Relaxed structures: Mg3Y6Cu2Ni

Biaxial strain was applied to Mg3Y6Cu2Ni in the (010) plane. Positive strain is tensile. Indices refer to the conventional cell of the ordered crystal (Cmmm). On the tetragonal axes of the simpler crystal in which Ni and Cu aren't told apart, (010) is of the type {110}. The atoms and the rest of the lattice relaxed, so that the only stress is the imposed one.

Mg3Y6Cu2Ni (Cmmm), -1% biaxial strain in the (010) plane, relaxed in r2SCAN:
{"group": "Cmmm", "cell": {"a": 4.87, "b": 14.888, "c": 7.899}, "sites": [["Cu", "4j", 0, 0.1719, 0.5], ["Mg", "2b", 0, 0.5, 0], ["Mg", "4i", 0, 0.1662, 0], ["Ni", "2c", 0, 0.5, 0.5], ["Y", "4k", 0, 0, 0.2952], ["Y", "8n", 0, 0.3362, 0.2911]]}

Mg3Y6Cu2Ni (Cmmm), -1% biaxial strain in the (010) plane, relaxed in PBEsol:
{"group": "Cmmm", "cell": {"a": 4.825, "b": 14.745, "c": 7.766}, "sites": [["Cu", "4j", 0, 0.1731, 0.5], ["Mg", "2b", 0, 0.5, 0], ["Mg", "4i", 0, 0.1663, 0], ["Ni", "2c", 0, 0.5, 0.5], ["Y", "4k", 0, 0, 0.2948], ["Y", "8n", 0, 0.3367, 0.2903]]}

Mg3Y6Cu2Ni (Cmmm), -1% biaxial strain in the (010) plane, relaxed in r2SCAN+rVV10:
{"group": "Cmmm", "cell": {"a": 4.851, "b": 14.833, "c": 7.871}, "sites": [["Cu", "4j", 0, 0.1719, 0.5], ["Mg", "2b", 0, 0.5, 0], ["Mg", "4i", 0, 0.1662, 0], ["Ni", "2c", 0, 0.5, 0.5], ["Y", "4k", 0, 0, 0.295], ["Y", "8n", 0, 0.3362, 0.291]]}

Mg3Y6Cu2Ni (Cmmm), -1% biaxial strain in the (010) plane, relaxed in HSE06:
{"group": "Cmmm", "cell": {"a": 4.89, "b": 14.939, "c": 7.93}, "sites": [["Cu", "4j", 0, 0.1728, 0.5], ["Mg", "2b", 0, 0.5, 0], ["Mg", "4i", 0, 0.1656, 0], ["Ni", "2c", 0, 0.5, 0.5], ["Y", "4k", 0, 0, 0.2952], ["Y", "8n", 0, 0.3367, 0.2901]]}

Mg3Y6Cu2Ni (Cmmm), -0.5% biaxial strain in the (010) plane, relaxed in r2SCAN:
{"group": "Cmmm", "cell": {"a": 4.895, "b": 14.819, "c": 7.939}, "sites": [["Cu", "4j", 0, 0.1716, 0.5], ["Mg", "2b", 0, 0.5, 0], ["Mg", "4i", 0, 0.1662, 0], ["Ni", "2c", 0, 0.5, 0.5], ["Y", "4k", 0, 0, 0.2957], ["Y", "8n", 0, 0.3363, 0.2918]]}

Mg3Y6Cu2Ni (Cmmm), -0.5% biaxial strain in the (010) plane, relaxed in PBEsol:
{"group": "Cmmm", "cell": {"a": 4.849, "b": 14.679, "c": 7.805}, "sites": [["Cu", "4j", 0, 0.1728, 0.5], ["Mg", "2b", 0, 0.5, 0], ["Mg", "4i", 0, 0.1663, 0], ["Ni", "2c", 0, 0.5, 0.5], ["Y", "4k", 0, 0, 0.2953], ["Y", "8n", 0, 0.3367, 0.2911]]}

Mg3Y6Cu2Ni (Cmmm), -0.5% biaxial strain in the (010) plane, relaxed in r2SCAN+rVV10:
{"group": "Cmmm", "cell": {"a": 4.875, "b": 14.766, "c": 7.911}, "sites": [["Cu", "4j", 0, 0.1716, 0.5], ["Mg", "2b", 0, 0.5, 0], ["Mg", "4i", 0, 0.1662, 0], ["Ni", "2c", 0, 0.5, 0.5], ["Y", "4k", 0, 0, 0.2955], ["Y", "8n", 0, 0.3363, "7/24"]]}

Mg3Y6Cu2Ni (Cmmm), -0.5% biaxial strain in the (010) plane, relaxed in HSE06:
{"group": "Cmmm", "cell": {"a": 4.915, "b": 14.868, "c": 7.97}, "sites": [["Cu", "4j", 0, 0.1725, 0.5], ["Mg", "2b", 0, 0.5, 0], ["Mg", "4i", 0, 0.1655, 0], ["Ni", "2c", 0, 0.5, 0.5], ["Y", "4k", 0, 0, 0.2957], ["Y", "8n", 0, 0.3368, 0.2909]]}

Mg3Y6Cu2Ni (Cmmm), +0.5% biaxial strain in the (010) plane, relaxed in r2SCAN:
{"group": "Cmmm", "cell": {"a": 4.944, "b": 14.684, "c": 8.019}, "sites": [["Cu", "4j", 0, 0.1712, 0.5], ["Mg", "2b", 0, 0.5, 0], ["Mg", "4i", 0, 0.1661, 0], ["Ni", "2c", 0, 0.5, 0.5], ["Y", "4k", 0, 0, 0.2966], ["Y", "8n", 0, 0.3365, 0.2932]]}

Mg3Y6Cu2Ni (Cmmm), +0.5% biaxial strain in the (010) plane, relaxed in PBEsol:
{"group": "Cmmm", "cell": {"a": 4.898, "b": 14.549, "c": 7.884}, "sites": [["Cu", "4j", 0, 0.1723, 0.5], ["Mg", "2b", 0, 0.5, 0], ["Mg", "4i", 0, 0.1662, 0], ["Ni", "2c", 0, 0.5, 0.5], ["Y", "4k", 0, 0, 0.2963], ["Y", "8n", 0, 0.3368, 0.2925]]}

Mg3Y6Cu2Ni (Cmmm), +0.5% biaxial strain in the (010) plane, relaxed in r2SCAN+rVV10:
{"group": "Cmmm", "cell": {"a": 4.924, "b": 14.634, "c": 7.99}, "sites": [["Cu", "4j", 0, 0.1711, 0.5], ["Mg", "2b", 0, 0.5, 0], ["Mg", "4i", 0, 0.1662, 0], ["Ni", "2c", 0, 0.5, 0.5], ["Y", "4k", 0, 0, 0.2964], ["Y", "8n", 0, 0.3364, 0.2931]]}

Mg3Y6Cu2Ni (Cmmm), +0.5% biaxial strain in the (010) plane, relaxed in HSE06:
{"group": "Cmmm", "cell": {"a": 4.964, "b": 14.735, "c": 8.05}, "sites": [["Cu", "4j", 0, 0.172, 0.5], ["Mg", "2b", 0, 0.5, 0], ["Mg", "4i", 0, 0.1655, 0], ["Ni", "2c", 0, 0.5, 0.5], ["Y", "4k", 0, 0, 0.2965], ["Y", "8n", 0, 0.3371, 0.2923]]}

Mg3Y6Cu2Ni (Cmmm), +1% biaxial strain in the (010) plane, relaxed in r2SCAN:
{"group": "Cmmm", "cell": {"a": 4.969, "b": 14.621, "c": 8.059}, "sites": [["Cu", "4j", 0, 0.171, 0.5], ["Mg", "2b", 0, 0.5, 0], ["Mg", "4i", 0, 0.1661, 0], ["Ni", "2c", 0, 0.5, 0.5], ["Y", "4k", 0, 0, 0.2971], ["Y", "8n", 0, 0.3365, 0.2939]]}

Mg3Y6Cu2Ni (Cmmm), +1% biaxial strain in the (010) plane, relaxed in PBEsol:
{"group": "Cmmm", "cell": {"a": 4.922, "b": 14.486, "c": 7.923}, "sites": [["Cu", "4j", 0, 0.172, 0.5], ["Mg", "2b", 0, 0.5, 0], ["Mg", "4i", 0, 0.1662, 0], ["Ni", "2c", 0, 0.5, 0.5], ["Y", "4k", 0, 0, 0.2968], ["Y", "8n", 0, 0.3369, 0.2933]]}

Mg3Y6Cu2Ni (Cmmm), +1% biaxial strain in the (010) plane, relaxed in r2SCAN+rVV10:
{"group": "Cmmm", "cell": {"a": 4.949, "b": 14.569, "c": 8.03}, "sites": [["Cu", "4j", 0, 0.1709, 0.5], ["Mg", "2b", 0, 0.5, 0], ["Mg", "4i", 0, 0.1661, 0], ["Ni", "2c", 0, 0.5, 0.5], ["Y", "4k", 0, 0, 0.2969], ["Y", "8n", 0, 0.3365, 0.2937]]}

Mg3Y6Cu2Ni (Cmmm), +1% biaxial strain in the (010) plane, relaxed in HSE06:
{"group": "Cmmm", "cell": {"a": 4.989, "b": 14.674, "c": 8.09}, "sites": [["Cu", "4j", 0, 0.1718, 0.5], ["Mg", "2b", 0, 0.5, 0], ["Mg", "4i", 0, 0.1655, 0], ["Ni", "2c", 0, 0.5, 0.5], ["Y", "4k", 0, 0, 0.2969], ["Y", "8n", 0, 0.3372, 0.293]]}

Mg3Y6Cu2Ni (Cmmm), +1% biaxial strain in the (010) plane, other dimensions held, relaxed in r2SCAN:
{"group": "Cmmm", "cell": {"a": 4.969, "b": 14.75, "c": 8.059}, "sites": [["Cu", "4j", 0, 0.1712, 0.5], ["Mg", "2b", 0, 0.5, 0], ["Mg", "4i", 0, 0.166, 0], ["Ni", "2c", 0, 0.5, 0.5], ["Y", "4k", 0, 0, 0.2973], ["Y", "8n", 0, 0.3365, 0.2939]]}

Mg3Y6Cu2Ni (Cmmm), +1% biaxial strain in the (010) plane, other dimensions held, relaxed in PBEsol:
{"group": "Cmmm", "cell": {"a": 4.922, "b": 14.613, "c": 7.923}, "sites": [["Cu", "4j", 0, 0.1723, 0.5], ["Mg", "2b", 0, 0.5, 0], ["Mg", "4i", 0, 0.1662, 0], ["Ni", "2c", 0, 0.5, 0.5], ["Y", "4k", 0, 0, 0.297], ["Y", "8n", 0, 0.3368, 0.2933]]}

Mg3Y6Cu2Ni (Cmmm), +1% biaxial strain in the (010) plane, other dimensions held, relaxed in r2SCAN+rVV10:
{"group": "Cmmm", "cell": {"a": 4.949, "b": 14.7, "c": 8.03}, "sites": [["Cu", "4j", 0, 0.1711, 0.5], ["Mg", "2b", 0, 0.5, 0], ["Mg", "4i", 0, 0.1661, 0], ["Ni", "2c", 0, 0.5, 0.5], ["Y", "4k", 0, 0, 0.2971], ["Y", "8n", 0, 0.3364, 0.2938]]}

Mg3Y6Cu2Ni (Cmmm), +1% biaxial strain in the (010) plane, other dimensions held, relaxed in HSE06:
{"group": "Cmmm", "cell": {"a": 4.989, "b": 14.799, "c": 8.09}, "sites": [["Cu", "4j", 0, 0.172, 0.5], ["Mg", "2b", 0, 0.5, 0], ["Mg", "4i", 0, 0.1654, 0], ["Ni", "2c", 0, 0.5, 0.5], ["Y", "4k", 0, 0, 0.2971], ["Y", "8n", 0, 0.3371, 0.293]]}
